Relaxed structures: MgF2

One point defect at a time was put into strained MgF2: F vacancy; Mg vacancy. The perfect cell has 24 atoms. Its lattice was held, and the atoms relaxed.

MgF2 (P42/mnm), under -1.6% of biaxial strain in the (001) plane, relaxed in PBE (VASP):
{"group": "P4_2/mnm", "cell": {"a": 4.609, "c": 3.117}, "sites": [["F", "4g", 0.1965, 0.1965, 0.5], ["Mg", "2a", 0, 0, 0]]}

A neutral F vacancy in MgF2 (P42/mnm), under -1.6% of biaxial strain in the (001) plane, 24-atom cell, spin-polarized, relaxed in PBE (VASP):
{"group": "Imm2", "cell": {"a": 6.518, "b": 12.466, "c": 6.518}, "sites": [["F", "2a", 0, 0, 0.1966], ["F", "2a", 0, 0, 0.8034], ["F", "2b", 0, 0.5, 0.8071], ["F", "4d", 0, 0.2482, 0.1964], ["F", "4d", 0, 0.2501, 0.8033], ["F", "8e", 0.1962, 0.3753, 0.4985], ["F", "8e", 0.1966, 0.1251, 0.5015], ["Mg", "2a", 0, 0, 0.5003], ["Mg", "2b", 0, 0.5, 0.4975], ["Mg", "4d", 0, 0.1245, 0.9988], ["Mg", "4d", 0, 0.2501, 0.4997], ["Mg", "4d", 0, 0.374, 0.0011]]}

A neutral Mg vacancy in MgF2 (P42/mnm), under -1.6% of biaxial strain in the (001) plane, 24-atom cell, spin-polarized, relaxed in PBE (VASP):
{"group": "Immm", "cell": {"a": 6.518, "b": 6.518, "c": 12.466}, "sites": [["F", "4e", 0.1985, 0, 0], ["F", "4f", 0.167, 0, 0.5], ["F", "8l", 0, 0.2958, 0.1356], ["F", "8l", 0, 0.3032, 0.374], ["F", "8m", 0.1974, 0, 0.2462], ["Mg", "2b", 0, 0.5, 0.5], ["Mg", "4i", 0, 0, 0.1205], ["Mg", "4i", 0, 0, 0.3656], ["Mg", "4j", 0, 0.5, 0.2491]]}
